Relaxed structures: TiCr2Pt9

In TiCr2Pt9, every Pt atom was replaced by Co, Pd or Ag. Each began in the structure of TiCr2Pt9, and the atoms and the lattice relaxed within its symmetry.

TiCr2Pt9 (P4/mmm), spin-polarized, relaxed in HSE06:
{"group": "P4/mmm", "cell": {"a": 3.905, "c": 11.722}, "sites": [["Cr", "2g", 0, 0, 0.335], ["Pt", "1c", 0.5, 0.5, 0], ["Pt", "2e", 0, 0.5, 0.5], ["Pt", "2h", 0.5, 0.5, 0.3319], ["Pt", "4i", 0, 0.5, 0.1629], ["Ti", "1a", 0, 0, 0]]}

TiCr2Co9 (P4/mmm), relaxed in PBEsol:
{"group": "P4/mmm", "cell": {"a": 3.462, "c": 10.415}, "sites": [["Co", "1c", 0.5, 0.5, 0], ["Co", "2e", 0, 0.5, 0.5], ["Co", "2h", 0.5, 0.5, 0.3371], ["Co", "4i", 0, 0.5, 0.1774], ["Cr", "2g", 0, 0, 0.3331], ["Ti", "1a", 0, 0, 0]]}

TiCr2Co9 (P4/mmm), relaxed in HSE06:
{"group": "P4/mmm", "cell": {"a": 3.453, "c": 10.383}, "sites": [["Co", "1c", 0.5, 0.5, 0], ["Co", "2e", 0, 0.5, 0.5], ["Co", "2h", 0.5, 0.5, 0.3371], ["Co", "4i", 0, 0.5, 0.1769], ["Cr", "2g", 0, 0, 0.3334], ["Ti", "1a", 0, 0, 0]]}

TiCr2Pd9 (P4/mmm), spin-polarized, relaxed in PBEsol:
{"group": "P4/mmm", "cell": {"a": 3.846, "c": 11.574}, "sites": [["Cr", "2g", 0, 0, 0.3382], ["Pd", "1c", 0.5, 0.5, 0], ["Pd", "2e", 0, 0.5, 0.5], ["Pd", "2h", 0.5, 0.5, 0.3327], ["Pd", "4i", 0, 0.5, 0.1659], ["Ti", "1a", 0, 0, 0]]}

TiCr2Pd9 (P4/mmm), spin-polarized, relaxed in HSE06:
{"group": "P4/mmm", "cell": {"a": 3.907, "c": 11.758}, "sites": [["Cr", "2g", 0, 0, 0.3332], ["Pd", "1c", 0.5, 0.5, 0], ["Pd", "2e", 0, 0.5, 0.5], ["Pd", "2h", 0.5, 0.5, 0.3305], ["Pd", "4i", 0, 0.5, 0.1604], ["Ti", "1a", 0, 0, 0]]}

TiCr2Ag9 (P4/mmm), spin-polarized, relaxed in PBEsol:
{"group": "P4/mmm", "cell": {"a": 4.039, "c": 12.232}, "sites": [["Ag", "1c", 0.5, 0.5, 0], ["Ag", "2e", 0, 0.5, 0.5], ["Ag", "2h", 0.5, 0.5, 0.3338], ["Ag", "4i", 0, 0.5, 0.1675], ["Cr", "2g", 0, 0, 0.3346], ["Ti", "1a", 0, 0, 0]]}

TiCr2Ag9 (P4/mmm), spin-polarized, relaxed in HSE06:
{"group": "P4/mmm", "cell": {"a": 4.108, "c": 12.715}, "sites": [["Ag", "1c", 0.5, 0.5, 0], ["Ag", "2e", 0, 0.5, 0.5], ["Ag", "2h", 0.5, 0.5, 0.3351], ["Ag", "4i", 0, 0.5, 0.1695], ["Cr", "2g", 0, 0, 0.3363], ["Ti", "1a", 0, 0, 0]]}

TiCr2Ag9 (P4/mmm), held on the lattice of TiCr2Pt9, spin-polarized, relaxed in r2SCAN:
{"group": "P4/mmm", "cell": {"a": 3.906, "c": 11.715}, "sites": [["Ag", "1c", 0.5, 0.5, 0], ["Ag", "2e", 0, 0.5, 0.5], ["Ag", "2h", 0.5, 0.5, 0.334], ["Ag", "4i", 0, 0.5, 0.1681], ["Cr", "2g", 0, 0, 0.3348], ["Ti", "1a", 0, 0, 0]]}

TiCr2Ag9 (P4/mmm), held on the lattice of TiCr2Pt9, spin-polarized, relaxed in PBEsol:
{"group": "P4/mmm", "cell": {"a": 3.877, "c": 11.63}, "sites": [["Ag", "1c", 0.5, 0.5, 0], ["Ag", "2e", 0, 0.5, 0.5], ["Ag", "2h", 0.5, 0.5, 0.334], ["Ag", "4i", 0, 0.5, 0.1679], ["Cr", "2g", 0, 0, 0.3349], ["Ti", "1a", 0, 0, 0]]}

TiCr2Ag9 (P4/mmm), held on the lattice of TiCr2Pt9, spin-polarized, relaxed in HSE06:
{"group": "P4/mmm", "cell": {"a": 3.905, "c": 11.721}, "sites": [["Ag", "1c", 0.5, 0.5, 0], ["Ag", "2e", 0, 0.5, 0.5], ["Ag", "2h", 0.5, 0.5, 0.3345], ["Ag", "4i", 0, 0.5, 0.1686], ["Cr", "2g", 0, 0, 0.3352], ["Ti", "1a", 0, 0, 0]]}
